Relaxed structures: MgTaGe

Films of MgTaGe were cut with (001) or (100) faces. Each has the bulk's composition, and bare surfaces. Indices refer to the conventional cell of the ordered crystal (P4/nmm). The in-plane lattice was held at the bulk's, and all atoms relaxed.

MgTaGe (P4/nmm), relaxed in PBEsol:
{"group": "P4/nmm", "origin": 2, "cell": {"a": 3.966, "c": 6.987}, "sites": [["Ge", "2c", 0.25, 0.25, 0.2685], ["Mg", "2c", 0.25, 0.25, 0.6576], ["Ta", "2a", 0.25, 0.75, 0]]}

MgTaGe (P4/nmm), relaxed in r2SCAN+SOC:
{"group": "P4/nmm", "origin": 2, "cell": {"a": 3.989, "c": 7.001}, "sites": [["Ge", "2c", 0.25, 0.25, 0.2683], ["Mg", "2c", 0.25, 0.25, 0.6583], ["Ta", "2a", 0.25, 0.75, 0]]}

The (001) surface of MgTaGe (P4/nmm), 14.0 Å film, relaxed in r2SCAN:
12
Lattice="3.9859 0 0 0 3.9859 0 0 0 24.7692" pbc="T T F"
Mg 0 1.993 6.565
Ge 1.993 0 6.932
Ta 0 0 8.884
Ta 1.993 1.993 8.884
Ge 0 1.993 10.762
Mg 1.993 0 11.27
Mg 0 1.993 13.499
Ge 1.993 0 14.007
Ta 0 0 15.885
Ta 1.993 1.993 15.885
Ge 0 1.993 17.837
Mg 1.993 0 18.204

The (001) surface of MgTaGe (P4/nmm), 14.0 Å film, relaxed in PBEsol:
12
Lattice="3.9657 0 0 0 3.9657 0 0 0 24.7692" pbc="T T F"
Mg 0 1.983 6.57
Ge 1.983 0 6.939
Ta 0 0 8.894
Ta 1.983 1.983 8.894
Ge 0 1.983 10.771
Mg 1.983 0 11.275
Mg 0 1.983 13.495
Ge 1.983 0 13.998
Ta 0 0 15.875
Ta 1.983 1.983 15.875
Ge 0 1.983 17.83
Mg 1.983 0 18.199

The (100) surface of MgTaGe (P4/nmm), 11.9 Å film, relaxed in r2SCAN:
18
Lattice="3.9859 0 0 0 7.0106 0 0 0 22.9167" pbc="T T F"
Ge 0 1.827 6.393
Ta 1.993 0.174 6.581
Mg 0 4.619 6.584
Ge 1.993 5.138 8.433
Ta 0 0.035 8.498
Mg 1.993 2.433 8.495
Ge 0 1.916 10.468
Mg 0 4.62 10.461
Ta 1.993 7.005 10.471
Ta 0 0.005 12.446
Ge 1.993 5.094 12.449
Mg 1.993 2.391 12.456
Mg 0 4.577 14.422
Ta 1.993 6.976 14.419
Ge 0 1.873 14.484
Mg 1.993 2.392 16.332
Ta 0 6.837 16.335
Ge 1.993 5.183 16.523

The (100) surface of MgTaGe (P4/nmm), 11.9 Å film, relaxed in PBEsol:
18
Lattice="3.9657 0 0 0 6.9878 0 0 0 22.9167" pbc="T T F"
Ge 0 1.82 6.404
Ta 1.983 0.148 6.602
Mg 0 4.622 6.562
Ge 1.983 5.123 8.448
Ta 0 0.036 8.506
Mg 1.983 2.425 8.488
Ge 0 1.907 10.473
Mg 0 4.602 10.458
Ta 1.983 6.981 10.475
Ta 0 0.006 12.441
Ge 1.983 5.081 12.444
Mg 1.983 2.386 12.459
Mg 0 4.563 14.429
Ta 1.983 6.952 14.411
Ge 0 1.864 14.468
Ta 0 6.84 16.315
Mg 1.983 2.365 16.354
Ge 1.983 5.168 16.512

The (100) surface of MgTaGe (P4/nmm), 11.9 Å film, relaxed in r2SCAN+SOC:
18
Lattice="3.9891 0 0 0 7.0009 0 0 0 22.9167" pbc="T T F"
Ge 0 1.821 6.391
Ta 1.995 0.172 6.577
Mg 0 4.612 6.579
Ge 1.995 5.131 8.434
Ta 0 0.031 8.497
Mg 1.995 2.427 8.494
Ge 0 1.91 10.468
Mg 0 4.614 10.461
Ta 1.995 6.997 10.47
Ta 0 0.004 12.447
Ge 1.995 5.091 12.449
Mg 1.995 2.387 12.456
Mg 0 4.574 14.423
Ta 1.995 6.97 14.42
Ge 0 1.87 14.483
Mg 1.995 2.389 16.337
Ta 0 6.829 16.34
Ge 1.995 5.18 16.526
